Computed properties of Al4SnAs2Se (I-42m)

This crystal was derived from Ga4SnSb2Se (I-42m) by replacing Sb by As, then replacing Ga by Al.

Our DFT code relaxed the cell in HSE06, with our DFT code's soft PAW datasets, plane waves to 420 eV, Gaussian smearing of 0.02 eV, and energies, forces and stresses corrected to twice the k-points along each axis by r2SCAN's change. That geometry also served for G0W0@HSE06 (VASP). A copy was also relaxed with r2SCAN (our DFT code).

Computing times, on virtual CPUs of a shared AMD EPYC server
Method | k-points | One run
HSE06 (our DFT code) | 3×3×3 | 66 s on 1 CPU
r2SCAN (our DFT code) | 6×6×6 | 70 s on 1 CPU
TM (VASP) | 6×6×6 | not given
r2SCAN0 (VASP) | 3×3×3 | not given
G0W0@HSE06 (VASP) | 3×3×3 | not given
evGW0@r2SCAN (VASP) | 3×3×3 | not given
One run is the wall time to compute the 8-atom cell from scratch, at fixed geometry with those k-points, plus any analysis of its bands, orbitals and charges, which differs between methods. Semilocal runs correct the energies, forces and stresses of HSE06 (our DFT code) and r2SCAN0 (VASP) for a coarse k-mesh, and a single run's time leaves them out.

The G0W0@HSE06 k-mesh misses a band edge, which was reached by a step of 0.51 eV along the r2SCAN bands. The HSE06 k-mesh is coarse, which can put its gap about 0.05 eV off.

Property | HSE06 | G0W0@HSE06 | r2SCAN
Band gap (eV) | 1.44 | 1.65 | 1.17
Formation energy (eV/atom) | −0.445 | n/a | −0.446
Volume per atom (Å³) | 24.85 | n/a | 24.82
Harmonic-mean electron mass (m_e) | n/a | n/a | 0.304
Harmonic-mean hole mass (m_e) | n/a | n/a | 0.38

In HSE06 the gap is indirect. The self-consistent evGW0@r2SCAN in the program VASP gives a band gap of 1.51 eV. Local-orbital PBEsol in the program CP2K disagrees on the harmonic-mean electron mass, giving 0.110 m_e. OptB86b-vdW in the program VASP disagrees on the harmonic-mean electron mass, giving 0.131 m_e.

At 0 K, HSE06 finds no imaginary vibration at the zone centre.

data_Al4SnAs2Se
_symmetry_space_group_name_H-M 'I-42m'
_symmetry_Int_Tables_number 121
_cell_length_a 5.819
_cell_length_b 5.819
_cell_length_c 11.739
_cell_angle_alpha 90
_cell_angle_beta 90
_cell_angle_gamma 90
loop_
_atom_site_label
_atom_site_fract_x
_atom_site_fract_y
_atom_site_fract_z
Al1 0.2534 0.2534 0.131
Se1 0 0 0.5
Sn1 0 0 0
As1 0 0.5 0.25